Relaxed structures: CaCuP

In CaCuP, one P atom in 8 was replaced by Si or S. All runs used one cell of 24 atoms, in which the atoms and the lattice relaxed.

Si substituting for P in CaCuP (P63/mmc), 1 in 8, relaxed in r2SCAN (VASP):
{"group": "P-6m2", "cell": {"a": 8.018, "c": 8.014}, "sites": [["Ca", "2g", 0, 0, 0.2497], ["Ca", "6n", 0.0005, 0.5002, 0.2509], ["Cu", "1d", "1/3", "2/3", 0.5], ["Cu", "1e", "2/3", "1/3", 0], ["Cu", "3j", 0.1661, 0.3323, 0], ["Cu", "3k", 0.3328, 0.1664, 0.5], ["P", "1f", "2/3", "1/3", 0.5], ["P", "3j", 0.3329, 0.1665, 0], ["P", "3k", 0.166, 0.332, 0.5], ["Si", "1c", "1/3", "2/3", 0]]}

Si substituting for P in CaCuP (P63/mmc), 1 in 8, relaxed in PBEsol (VASP):
{"group": "P-6m2", "cell": {"a": 7.97, "c": 7.898}, "sites": [["Ca", "2i", "2/3", "1/3", 0.2504], ["Ca", "6n", 0.1666, 0.3332, 0.2491], ["Cu", "1a", 0, 0, 0], ["Cu", "1d", "1/3", "2/3", 0.5], ["Cu", "3j", 0.5003, 0.0006, 0], ["Cu", "3k", 0.3352, 0.1676, 0.5], ["P", "1c", "1/3", "2/3", 0], ["P", "3j", 0.3345, 0.1673, 0], ["P", "3k", 0.5001, 0.0002, 0.5], ["Si", "1b", 0, 0, 0.5]]}

S substituting for P in CaCuP (P63/mmc), 1 in 8, relaxed in r2SCAN (VASP):
{"group": "P-6m2", "cell": {"a": 7.982, "c": 8.012}, "sites": [["Ca", "2g", 0, 0, 0.2547], ["Ca", "6n", 0.5016, 0.0031, 0.2534], ["Cu", "1d", "1/3", "2/3", 0.5], ["Cu", "1e", "2/3", "1/3", 0], ["Cu", "3j", 0.1609, 0.3217, 0], ["Cu", "3k", 0.3331, 0.1666, 0.5], ["P", "1f", "2/3", "1/3", 0.5], ["P", "3j", 0.3365, 0.1683, 0], ["P", "3k", 0.1673, 0.3347, 0.5], ["S", "1c", "1/3", "2/3", 0]]}

S substituting for P in CaCuP (P63/mmc), 1 in 8, relaxed in PBEsol (VASP):
{"group": "P-6m2", "cell": {"a": 7.929, "c": 7.905}, "sites": [["Ca", "2g", 0, 0, 0.2538], ["Ca", "6n", 0.5016, 0.0032, 0.2533], ["Cu", "1d", "1/3", "2/3", 0.5], ["Cu", "1e", "2/3", "1/3", 0], ["Cu", "3j", 0.1625, 0.325, 0], ["Cu", "3k", 0.333, 0.1665, 0.5], ["P", "1f", "2/3", "1/3", 0.5], ["P", "3j", 0.3361, 0.1681, 0], ["P", "3k", 0.1673, 0.3345, 0.5], ["S", "1c", "1/3", "2/3", 0]]}
